Relaxed structures: Y2SiSe

Films of Y2SiSe with (11-20) faces were cut to different thicknesses. Each has the bulk's composition, and bare surfaces. Indices refer to the conventional cell of the ordered crystal (R-3m). On the cubic axes of the simpler crystal in which Si and Se aren't told apart, (11-20) is of the type {110}. The in-plane lattice was held at the bulk's, and all atoms relaxed.

Y2SiSe (R-3m), relaxed in r2SCAN+rVV10:
{"group": "R-3m", "cell": {"a": 4.095, "c": 20.352}, "sites": [["Se", "3b", 0, 0, 0.5], ["Si", "3a", 0, 0, 0], ["Y", "6c", 0, 0, 0.2547]]}

The (11-20) surface of Y2SiSe (R-3m), 6.1 Å film, relaxed in r2SCAN:
12
Lattice="7.2107 -0.007 0 -2.337 6.7257 0 0 0 17.041" pbc="T T F"
Si -1.169 3.363 6.332
Se 3.605 -0.004 6.509
Y 1.152 1.649 6.623
Y 3.722 5.07 6.623
Si 0 0 8.521
Y 4.9 1.708 8.521
Se 2.437 3.359 8.521
Y -0.026 5.011 8.521
Y 1.152 1.649 10.418
Y 3.722 5.07 10.418
Se 3.605 -0.004 10.532
Si -1.169 3.363 10.709

The (11-20) surface of Y2SiSe (R-3m), 6.1 Å film, relaxed in PBEsol:
12
Lattice="7.1082 0 0 -2.2973 6.6115 0 0 0 17.041" pbc="T T F"
Si -1.149 3.306 6.36
Se 3.554 0 6.514
Y 1.166 1.617 6.641
Y 3.645 4.994 6.641
Si 0 0 8.521
Y 4.815 1.678 8.521
Se 2.405 3.306 8.521
Y -0.004 4.934 8.521
Y 1.166 1.617 10.4
Y 3.645 4.994 10.4
Se 3.554 0 10.527
Si -1.149 3.306 10.681

The (11-20) surface of Y2SiSe (R-3m), 6.1 Å film, relaxed in r2SCAN+rVV10:
12
Lattice="7.1836 -0.0069 0 -2.3281 6.7001 0 0 0 17.041" pbc="T T F"
Si -1.164 3.35 6.325
Se 3.592 -0.003 6.514
Y 1.155 1.639 6.619
Y 3.7 5.054 6.619
Si 0 0 8.521
Y 4.881 1.706 8.521
Se 2.428 3.347 8.521
Y -0.026 4.987 8.521
Y 1.155 1.639 10.422
Y 3.7 5.054 10.422
Se 3.592 -0.003 10.527
Si -1.164 3.35 10.716

The (11-20) surface of Y2SiSe (R-3m), 8.1 Å film, relaxed in r2SCAN:
16
Lattice="7.2107 -0.007 0 -2.337 6.7257 0 0 0 19.0615" pbc="T T F"
Si -1.169 3.363 6.329
Se 3.605 -0.004 6.469
Y 1.139 1.655 6.693
Y 3.735 5.063 6.693
Y 4.918 1.715 8.344
Y -0.044 5.003 8.344
Si 0 0 8.533
Se 2.437 3.359 8.54
Se 3.605 -0.004 10.521
Si -1.169 3.363 10.528
Y 1.124 1.641 10.717
Y 3.749 5.078 10.717
Y 4.903 1.7 12.369
Y -0.029 5.018 12.369
Se 2.437 3.359 12.593
Si 0 0 12.733

The (11-20) surface of Y2SiSe (R-3m), 8.1 Å film, relaxed in PBEsol:
16
Lattice="7.1082 0 0 -2.2973 6.6115 0 0 0 19.0615" pbc="T T F"
Si -1.149 3.306 6.373
Se 3.554 0 6.474
Y 1.15 1.621 6.728
Y 3.66 4.99 6.728
Y 4.826 1.68 8.38
Y -0.015 4.932 8.38
Si 0 0 8.564
Se 2.405 3.306 8.578
Se 3.554 0 10.484
Si -1.149 3.306 10.497
Y 1.133 1.626 10.681
Y 3.678 4.985 10.681
Y 4.809 1.685 12.334
Y 0.002 4.927 12.334
Se 2.405 3.306 12.588
Si 0 0 12.688

The (11-20) surface of Y2SiSe (R-3m), 8.1 Å film, relaxed in r2SCAN+rVV10:
16
Lattice="7.1836 -0.0069 0 -2.3281 6.7001 0 0 0 19.0615" pbc="T T F"
Si -1.164 3.35 6.33
Se 3.592 -0.003 6.474
Y 1.143 1.647 6.692
Y 3.713 5.046 6.692
Y 4.896 1.71 8.354
Y -0.041 4.984 8.354
Si 0 0 8.535
Se 2.428 3.347 8.55
Se 3.592 -0.003 10.511
Si -1.164 3.35 10.527
Y 1.123 1.634 10.708
Y 3.732 5.06 10.708
Y 4.877 1.696 12.37
Y -0.021 4.997 12.37
Se 2.428 3.347 12.587
Si 0 0 12.732

The (11-20) surface of Y2SiSe (R-3m), 10.1 Å film, relaxed in r2SCAN:
20
Lattice="7.2107 -0.007 0 -2.337 6.7257 0 0 0 21.082" pbc="T T F"
Si -1.169 3.363 6.292
Se 3.605 -0.004 6.461
Y 1.153 1.654 6.632
Y 3.72 5.065 6.632
Y 4.912 1.716 8.419
Y -0.039 5.002 8.419
Si 0 0 8.482
Se 2.437 3.359 8.506
Se 3.605 -0.004 10.541
Y 1.112 1.653 10.541
Si -1.169 3.363 10.541
Y 3.761 5.066 10.541
Si 0 0 12.6
Se 2.437 3.359 12.576
Y 4.912 1.716 12.663
Y -0.039 5.002 12.663
Y 1.153 1.654 14.45
Y 3.72 5.065 14.45
Se 3.605 -0.004 14.621
Si -1.169 3.363 14.79

The (11-20) surface of Y2SiSe (R-3m), 10.1 Å film, relaxed in PBEsol:
20
Lattice="7.1082 0 0 -2.2973 6.6115 0 0 0 21.082" pbc="T T F"
Si -1.149 3.306 6.359
Se 3.554 0 6.486
Y 1.166 1.614 6.697
Y 3.645 4.998 6.697
Si 0 0 8.536
Y 4.819 1.677 8.469
Se 2.405 3.306 8.542
Y -0.008 4.935 8.469
Se 3.554 0 10.541
Y 1.135 1.639 10.541
Si -1.149 3.306 10.541
Y 3.676 4.972 10.541
Si 0 0 12.546
Se 2.405 3.306 12.54
Y 4.819 1.677 12.613
Y -0.008 4.935 12.613
Y 1.166 1.614 14.385
Y 3.645 4.998 14.385
Se 3.554 0 14.596
Si -1.149 3.306 14.723

The (11-20) surface of Y2SiSe (R-3m), 10.1 Å film, relaxed in r2SCAN+rVV10:
20
Lattice="7.1836 -0.0069 0 -2.3281 6.7001 0 0 0 21.082" pbc="T T F"
Si -1.164 3.35 6.293
Se 3.592 -0.003 6.468
Y 1.157 1.644 6.635
Y 3.698 5.049 6.635
Y 4.891 1.71 8.428
Y -0.035 4.983 8.428
Si 0 0 8.488
Se 2.428 3.347 8.514
Se 3.592 -0.003 10.541
Y 1.115 1.648 10.541
Si -1.164 3.35 10.541
Y 3.74 5.046 10.541
Si 0 0 12.594
Se 2.428 3.347 12.568
Y 4.891 1.71 12.654
Y -0.035 4.983 12.654
Y 1.157 1.644 14.447
Y 3.698 5.049 14.447
Se 3.592 -0.003 14.614
Si -1.164 3.35 14.789

The (11-20) surface of Y2SiSe (R-3m), 12.1 Å film, relaxed in r2SCAN:
24
Lattice="7.2107 -0.007 0 -2.337 6.7257 0 0 0 23.1025" pbc="T T F"
Si -1.169 3.363 6.299
Se 3.605 -0.004 6.451
Y 1.144 1.653 6.641
Y 3.73 5.065 6.641
Y 4.914 1.716 8.366
Y -0.04 5.003 8.366
Si 0 0 8.484
Se 2.437 3.359 8.496
Se 3.605 -0.004 10.506
Si -1.169 3.363 10.511
Y 1.12 1.652 10.61
Y 3.754 5.066 10.61
Y 4.923 1.704 12.493
Y -0.049 5.015 12.493
Si 0 0 12.592
Se 2.437 3.359 12.596
Se 3.605 -0.004 14.607
Si -1.169 3.363 14.619
Y 1.128 1.64 14.736
Y 3.745 5.078 14.736
Y 4.898 1.703 16.461
Y -0.025 5.016 16.461
Se 2.437 3.359 16.652
Si 0 0 16.803

The (11-20) surface of Y2SiSe (R-3m), 12.1 Å film, relaxed in PBEsol:
24
Lattice="7.1082 0 0 -2.2973 6.6115 0 0 0 23.1025" pbc="T T F"
Si -1.149 3.306 6.368
Se 3.554 0 6.481
Y 1.158 1.616 6.725
Y 3.653 4.995 6.725
Y 4.821 1.679 8.439
Y -0.01 4.933 8.439
Si 0 0 8.559
Se 2.405 3.306 8.567
Se 3.554 0 10.497
Si -1.149 3.306 10.519
Y 1.135 1.64 10.623
Y 3.676 4.972 10.623
Y 4.824 1.666 12.479
Y -0.014 4.945 12.479
Si 0 0 12.583
Se 2.405 3.306 12.606
Se 3.554 0 14.536
Si -1.149 3.306 14.544
Y 1.138 1.627 14.664
Y 3.673 4.984 14.664
Y 4.802 1.69 16.378
Y 0.009 4.922 16.378
Se 2.405 3.306 16.622
Si 0 0 16.734

The (11-20) surface of Y2SiSe (R-3m), 12.1 Å film, relaxed in r2SCAN+rVV10:
24
Lattice="7.1836 -0.0069 0 -2.3281 6.7001 0 0 0 23.1025" pbc="T T F"
Si -1.164 3.35 6.305
Se 3.592 -0.003 6.46
Y 1.147 1.644 6.649
Y 3.708 5.049 6.649
Y 4.892 1.709 8.382
Y -0.036 4.984 8.382
Si 0 0 8.495
Se 2.428 3.347 8.511
Se 3.592 -0.003 10.504
Si -1.164 3.35 10.514
Y 1.122 1.648 10.61
Y 3.734 5.045 10.61
Y 4.898 1.695 12.492
Y -0.042 4.999 12.492
Si 0 0 12.588
Se 2.428 3.347 12.599
Se 3.592 -0.003 14.591
Si -1.164 3.35 14.607
Y 1.128 1.634 14.721
Y 3.728 5.059 14.721
Y 4.872 1.699 16.453
Y -0.017 4.994 16.453
Se 2.428 3.347 16.642
Si 0 0 16.798
